Relaxed structures: HfS3

In HfS3, a fraction x of the Hf atoms was replaced by Ti. Every composition used one cell of 8 atoms with 2 of these sites, and the atoms and the lattice relaxed.

HfS3 (P21/m), relaxed in LDA+U (Quantum ESPRESSO):
{"group": "P2_1/m", "cell": {"a": 4.974, "b": 3.55, "c": 8.787, "beta": 97.26}, "sites": [["Hf", "2e", 0.215, 0.75, 0.3425], ["S", "2e", 0.0362, 0.75, 0.8316], ["S", "2e", 0.2624, 0.25, 0.5548], ["S", "2e", 0.3832, 0.25, 0.1656]]}

HfTiS6 (Pm), relaxed in r2SCAN+D3(BJ) (our DFT code):
{"group": "Pm", "cell": {"a": 5.044, "b": 3.502, "c": 8.876, "beta": 97.3}, "sites": [["Hf", "1a", 0.7833, 0, 0.6519], ["S", "1a", 0.2598, 0, 0.5451], ["S", "1a", 0.3767, 0, 0.1759], ["S", "1a", 0.9752, 0, 0.1787], ["S", "1b", 0.0326, 0.5, 0.8293], ["S", "1b", 0.6214, 0.5, 0.8336], ["S", "1b", 0.736, 0.5, 0.4414], ["Ti", "1b", 0.2151, 0.5, 0.3442]]}

HfTiS6 (Pm), relaxed in rVV10 (our DFT code):
{"group": "Pm", "cell": {"a": 5.105, "b": 3.546, "c": 8.949, "beta": 96.88}, "sites": [["Hf", "1a", 0.7813, 0, 0.6528], ["S", "1a", 0.2592, 0, 0.545], ["S", "1a", 0.381, 0, 0.1741], ["S", "1a", 0.9781, 0, 0.1777], ["S", "1b", 0.03, 0.5, 0.8303], ["S", "1b", 0.6169, 0.5, 0.8356], ["S", "1b", 0.7365, 0.5, 0.4415], ["Ti", "1b", 0.2169, 0.5, 0.3432]]}

HfTiS6 (Pm), relaxed in LDA+U (Quantum ESPRESSO):
{"group": "Pm", "cell": {"a": 4.924, "b": 3.471, "c": 8.708, "beta": 97.27}, "sites": [["Hf", "1a", 0.7837, 0, 0.6548], ["S", "1a", 0.2596, 0, 0.5461], ["S", "1a", 0.3818, 0, 0.1719], ["S", "1a", 0.9673, 0, 0.1746], ["S", "1b", 0.0409, 0.5, 0.8321], ["S", "1b", 0.617, 0.5, 0.8381], ["S", "1b", 0.7354, 0.5, 0.4405], ["Ti", "1b", 0.2142, 0.5, 0.3419]]}

HfTiS6 (Pm), relaxed in HSE06+D3 (VASP):
{"group": "Pm", "cell": {"a": 5.02, "b": 3.482, "c": 9.01, "beta": 96.82}, "sites": [["Hf", "1a", 0.7813, 0, 0.6489], ["S", "1a", 0.259, 0, 0.5436], ["S", "1a", 0.3816, 0, 0.1837], ["S", "1a", 0.9816, 0, 0.185], ["S", "1b", 0.0258, 0.5, 0.8234], ["S", "1b", 0.6162, 0.5, 0.8259], ["S", "1b", 0.7371, 0.5, 0.4424], ["Ti", "1b", 0.2173, 0.5, 0.3472]]}
